Relaxed structures: Ir2Pt

Films of Ir2Pt with (100) faces were cut to different thicknesses. Each has the bulk's composition, and bare surfaces. Indices refer to the conventional cell of the ordered crystal (I4/mmm). On the cubic axes of the simpler crystal in which Ir and Pt aren't told apart, (100) is of the type {110}. The in-plane lattice was held at the bulk's, and all atoms relaxed.

Ir2Pt (I4/mmm), relaxed in r2SCAN:
{"group": "I4/mmm", "cell": {"a": 2.734, "c": 11.71}, "sites": [["Ir", "4e", 0, 0, 0.3277], ["Pt", "2a", 0, 0, 0]]}

Ir2Pt (I4/mmm), relaxed in PBEsol:
{"group": "I4/mmm", "cell": {"a": 2.723, "c": 11.653}, "sites": [["Ir", "4e", 0, 0, 0.3281], ["Pt", "2a", 0, 0, 0]]}

Ir2Pt (I4/mmm), relaxed in r2SCAN+SOC:
{"group": "I4/mmm", "cell": {"a": 2.737, "c": 11.703}, "sites": [["Ir", "4e", 0, 0, 0.3278], ["Pt", "2a", 0, 0, 0]]}

The (100) surface of Ir2Pt (I4/mmm), 5.5 Å film, relaxed in r2SCAN:
12
Lattice="11.7104 0 0 0 2.7342 0 0 0 17.0936" pbc="T T F"
Ir 2.2 1.367 6.594
Ir 9.51 1.367 6.594
Pt 5.855 1.367 6.835
Pt 0 0 6.944
Ir 3.948 0 7.936
Ir 7.762 0 7.936
Ir 1.907 1.367 9.158
Ir 9.803 1.367 9.158
Pt 5.855 1.367 10.149
Pt 0 0 10.258
Ir 3.655 0 10.5
Ir 8.055 0 10.5

The (100) surface of Ir2Pt (I4/mmm), 5.5 Å film, relaxed in PBEsol:
12
Lattice="11.6523 0 0 0 2.7232 0 0 0 17.0936" pbc="T T F"
Ir 2.168 1.362 6.61
Ir 9.484 1.362 6.61
Pt 5.826 1.362 6.802
Pt 0 0 7.128
Ir 3.931 0 7.92
Ir 7.721 0 7.92
Ir 1.895 1.362 9.174
Ir 9.757 1.362 9.174
Pt 5.826 1.362 9.965
Pt 0 0 10.292
Ir 3.658 0 10.484
Ir 7.994 0 10.484

The (100) surface of Ir2Pt (I4/mmm), 6.8 Å film, relaxed in r2SCAN:
15
Lattice="11.7104 0 0 0 2.7342 0 0 0 18.4581" pbc="T T F"
Ir 1.999 1.367 6.649
Pt 5.855 1.367 6.58
Ir 9.711 1.367 6.649
Pt 0 0 7.777
Ir 3.87 0 7.79
Ir 7.84 0 7.79
Ir 2.033 1.367 9.229
Pt 5.855 1.367 9.229
Ir 9.677 1.367 9.229
Pt 0 0 10.682
Ir 3.87 0 10.668
Ir 7.84 0 10.668
Ir 1.999 1.367 11.809
Ir 9.711 1.367 11.809
Pt 5.855 1.367 11.878

The (100) surface of Ir2Pt (I4/mmm), 6.8 Å film, relaxed in PBEsol:
15
Lattice="11.6523 0 0 0 2.7232 0 0 0 18.4581" pbc="T T F"
Pt 5.826 1.362 6.586
Ir 1.99 1.362 6.655
Ir 9.662 1.362 6.655
Pt 0 0 7.79
Ir 3.855 0 7.805
Ir 7.798 0 7.805
Ir 2.011 1.362 9.229
Pt 5.826 1.362 9.229
Ir 9.641 1.362 9.229
Pt 0 0 10.668
Ir 3.855 0 10.653
Ir 7.798 0 10.653
Ir 1.99 1.362 11.803
Ir 9.662 1.362 11.803
Pt 5.826 1.362 11.872

The (100) surface of Ir2Pt (I4/mmm), 8.2 Å film, relaxed in r2SCAN:
18
Lattice="11.7104 0 0 0 2.7342 0 0 0 19.8226" pbc="T T F"
Ir 2.152 1.367 6.627
Pt 5.855 1.367 6.603
Ir 9.558 1.367 6.627
Pt 0 0 7.314
Ir 3.978 0 7.927
Ir 7.733 0 7.927
Ir 2.062 1.367 9.171
Ir 9.648 1.367 9.171
Pt 5.855 1.367 9.512
Pt 0 0 10.31
Ir 3.793 0 10.651
Ir 7.918 0 10.651
Ir 1.877 1.367 11.896
Ir 9.833 1.367 11.896
Pt 5.855 1.367 12.509
Pt 0 0 13.219
Ir 3.703 0 13.196
Ir 8.007 0 13.196

The (100) surface of Ir2Pt (I4/mmm), 8.2 Å film, relaxed in PBEsol:
18
Lattice="11.6523 0 0 0 2.7232 0 0 0 19.8226" pbc="T T F"
Ir 2.097 1.362 6.641
Pt 5.826 1.362 6.619
Ir 9.555 1.362 6.641
Pt 0 0 7.531
Ir 3.925 0 7.906
Ir 7.727 0 7.906
Ir 2.026 1.362 9.198
Ir 9.627 1.362 9.198
Pt 5.826 1.362 9.426
Pt 0 0 10.397
Ir 3.8 0 10.625
Ir 7.852 0 10.625
Ir 1.901 1.362 11.917
Ir 9.751 1.362 11.917
Pt 5.826 1.362 12.292
Pt 0 0 13.204
Ir 3.729 0 13.181
Ir 7.923 0 13.181

The (100) surface of Ir2Pt (I4/mmm), 9.6 Å film, relaxed in r2SCAN:
21
Lattice="11.7104 0 0 0 2.7342 0 0 0 21.1871" pbc="T T F"
Ir 2.035 1.367 6.623
Pt 5.855 1.367 6.642
Ir 9.675 1.367 6.623
Pt 0 0 7.662
Ir 3.85 0 7.841
Ir 7.86 0 7.841
Ir 1.991 1.367 9.244
Ir 9.719 1.367 9.244
Pt 5.855 1.367 9.284
Pt 0 0 10.594
Ir 3.809 0 10.594
Ir 7.901 0 10.594
Ir 1.991 1.367 11.944
Pt 5.855 1.367 11.903
Ir 9.719 1.367 11.944
Ir 3.85 0 13.347
Ir 7.86 0 13.347
Pt 0 0 13.525
Pt 5.855 1.367 14.545
Ir 2.035 1.367 14.564
Ir 9.675 1.367 14.564

The (100) surface of Ir2Pt (I4/mmm), 9.6 Å film, relaxed in PBEsol:
21
Lattice="11.6523 0 0 0 2.7232 0 0 0 21.1871" pbc="T T F"
Ir 2.016 1.362 6.636
Ir 9.636 1.362 6.636
Pt 5.826 1.362 6.651
Pt 0 0 7.711
Ir 3.835 0 7.849
Ir 7.817 0 7.849
Ir 1.979 1.362 9.25
Ir 9.673 1.362 9.25
Pt 5.826 1.362 9.287
Pt 0 0 10.594
Ir 3.799 0 10.594
Ir 7.853 0 10.594
Ir 1.979 1.362 11.937
Pt 5.826 1.362 11.9
Ir 9.673 1.362 11.937
Ir 3.835 0 13.338
Ir 7.817 0 13.338
Pt 0 0 13.476
Pt 5.826 1.362 14.536
Ir 2.016 1.362 14.551
Ir 9.636 1.362 14.551

The (100) surface of Ir2Pt (I4/mmm), 9.6 Å film, relaxed in r2SCAN+SOC:
21
Lattice="11.7034 0 0 0 2.7368 0 0 0 21.1871" pbc="T T F"
Ir 2.032 1.368 6.618
Pt 5.852 1.368 6.632
Ir 9.672 1.368 6.618
Pt 0 0 7.66
Ir 3.855 0 7.831
Ir 7.849 0 7.831
Ir 1.99 1.368 9.241
Ir 9.713 1.368 9.241
Pt 5.852 1.368 9.282
Pt 0 0 10.594
Ir 3.813 0 10.594
Ir 7.89 0 10.594
Ir 1.99 1.368 11.947
Pt 5.852 1.368 11.905
Ir 9.713 1.368 11.947
Ir 3.855 0 13.356
Ir 7.849 0 13.356
Pt 0 0 13.527
Ir 2.032 1.368 14.569
Pt 5.852 1.368 14.555
Ir 9.672 1.368 14.569
